Relaxed structures: KInClBr

Biaxial strain was applied to KInClBr in the (100) plane. Positive strain is tensile. The atoms and the rest of the lattice relaxed, so that the only stress is the imposed one.

KInClBr (P4mm), unstable to distortion according to a learned potential, relaxed in PBEsol (GPAW):
{"group": "P4mm", "cell": {"a": 3.808, "c": 7.693}, "sites": [["Br", "1b", 0.5, 0.5, 0.2533], ["Cl", "1b", 0.5, 0.5, 0.7612], ["In", "1a", 0, 0, 0.5035], ["K", "1a", 0, 0, 0.982]]}

KInClBr (P4mm), -1% biaxial strain in the (100) plane, relaxed in PBEsol (GPAW):
{"group": "Pmm2", "cell": {"a": 3.77, "b": 3.832, "c": 7.616}, "sites": [["Br", "1d", 0.5, 0.5, 0.7473], ["Cl", "1d", 0.5, 0.5, 0.2393], ["In", "1a", 0, 0, 0.4961], ["K", "1a", 0, 0, 0.0173]]}

KInClBr (P4mm), +1% biaxial strain in the (100) plane, relaxed in PBEsol (GPAW):
{"group": "Pmm2", "cell": {"a": 3.786, "b": 3.846, "c": 7.77}, "sites": [["Br", "1d", 0.5, 0.5, 0.2541], ["Cl", "1d", 0.5, 0.5, 0.7618], ["In", "1a", 0, 0, 0.5029], ["K", "1a", 0, 0, 0.9812]]}

KInClBr (P4mm), +2% biaxial strain in the (100) plane, relaxed in PBEsol (GPAW):
{"group": "Pmm2", "cell": {"a": 3.767, "b": 3.884, "c": 7.846}, "sites": [["Br", "1d", 0.5, 0.5, 0.2552], ["Cl", "1d", 0.5, 0.5, 0.7626], ["In", "1a", 0, 0, 0.5022], ["K", "1a", 0, 0, 0.98]]}

KInClBr (P4mm), +2% biaxial strain in the (100) plane, other dimensions held, relaxed in PBEsol (GPAW):
{"group": "Pmm2", "cell": {"a": 3.808, "b": 3.884, "c": 7.846}, "sites": [["Br", "1d", 0.5, 0.5, 0.2562], ["Cl", "1d", 0.5, 0.5, 0.763], ["In", "1a", 0, 0, 0.5016], ["K", "1a", 0, 0, 0.9792]]}
